Relaxed structures: ScBi2GaO6

A uniaxial stress strained ScBi2GaO6 along [0001]. Positive strain is tensile. The atoms and the rest of the lattice relaxed, so that the only stress is the imposed one.

ScBi2GaO6 (R3), -0.5% uniaxial strain along [0001], relaxed in PBEsol (VASP):
{"group": "R3", "cell": {"a": 5.62, "c": 13.947}, "sites": [["Bi", "3a", 0, 0, 0.002], ["Bi", "3a", 0, 0, 0.502], ["Ga", "3a", 0, 0, 0.223], ["O", "9b", 0.0982, 0.3448, 0.2884], ["O", "9b", 0.1038, 0.7428, 0.7919], ["Sc", "3a", 0, 0, 0.725]]}

ScBi2GaO6 (R3), -0.5% uniaxial strain along [0001], relaxed in PBE (CP2K):
{"group": "R3", "cell": {"a": 5.702, "c": 14.227}, "sites": [["Bi", "3a", 0, 0, 0.0029], ["Bi", "3a", 0, 0, 0.5029], ["Ga", "3a", 0, 0, 0.2235], ["O", "9b", 0.099, 0.3447, 0.2881], ["O", "9b", 0.1042, 0.7459, 0.7914], ["Sc", "3a", 0, 0, 0.7251]]}

ScBi2GaO6 (R3), -1% uniaxial strain along [0001], relaxed in PBEsol (VASP):
{"group": "R3", "cell": {"a": 5.625, "c": 13.877}, "sites": [["Bi", "3a", 0, 0, 0.4987], ["Bi", "3a", 0, 0, 0.9986], ["Ga", "3a", 0, 0, 0.7768], ["O", "9b", 0.0115, 0.4312, 0.0448], ["O", "9b", 0.0279, 0.5912, 0.5413], ["Sc", "3a", 0, 0, 0.2748]]}

ScBi2GaO6 (R3), -1% uniaxial strain along [0001], relaxed in PBE (CP2K):
{"group": "R3", "cell": {"a": 5.706, "c": 14.156}, "sites": [["Bi", "3a", 0, 0, 0.0024], ["Bi", "3a", 0, 0, 0.5022], ["Ga", "3a", 0, 0, 0.2236], ["O", "9b", 0.0987, 0.3448, 0.2883], ["O", "9b", 0.1039, 0.7453, 0.7916], ["Sc", "3a", 0, 0, 0.7252]]}

ScBi2GaO6 (R3), -1.5% uniaxial strain along [0001], relaxed in PBEsol (VASP):
{"group": "R3", "cell": {"a": 5.63, "c": 13.807}, "sites": [["Bi", "3a", 0, 0, 0.4993], ["Bi", "3a", 0, 0, 0.9991], ["Ga", "3a", 0, 0, 0.7766], ["O", "9b", 0.0115, 0.4308, 0.0446], ["O", "9b", 0.0282, 0.5918, 0.5412], ["Sc", "3a", 0, 0, 0.2746]]}

ScBi2GaO6 (R3), -1.5% uniaxial strain along [0001], relaxed in PBE (CP2K):
{"group": "R3", "cell": {"a": 5.711, "c": 14.084}, "sites": [["Bi", "3a", 0, 0, 0.4985], ["Bi", "3a", 0, 0, 0.9982], ["Ga", "3a", 0, 0, 0.7763], ["O", "9b", 0.0115, 0.4318, 0.0448], ["O", "9b", 0.0254, 0.5885, 0.5416], ["Sc", "3a", 0, 0, 0.2747]]}

ScBi2GaO6 (R3), -1.5% uniaxial strain along [0001], other dimensions held, relaxed in PBEsol (VASP):
{"group": "R3", "cell": {"a": 5.616, "c": 13.807}, "sites": [["Bi", "3a", 0, 0, 0.0005], ["Bi", "3a", 0, 0, 0.5004], ["Ga", "3a", 0, 0, 0.2233], ["O", "9b", 0.0972, 0.3446, 0.2889], ["O", "9b", 0.1029, 0.7415, 0.7923], ["Sc", "3a", 0, 0, 0.7253]]}

ScBi2GaO6 (R3), -1.5% uniaxial strain along [0001], other dimensions held, relaxed in PBE (CP2K):
{"group": "R3", "cell": {"a": 5.696, "c": 14.084}, "sites": [["Bi", "3a", 0, 0, 0.4987], ["Bi", "3a", 0, 0, 0.9985], ["Ga", "3a", 0, 0, 0.7764], ["O", "9b", 0.0113, 0.4316, 0.0447], ["O", "9b", 0.0253, 0.5884, 0.5415], ["Sc", "3a", 0, 0, 0.2748]]}
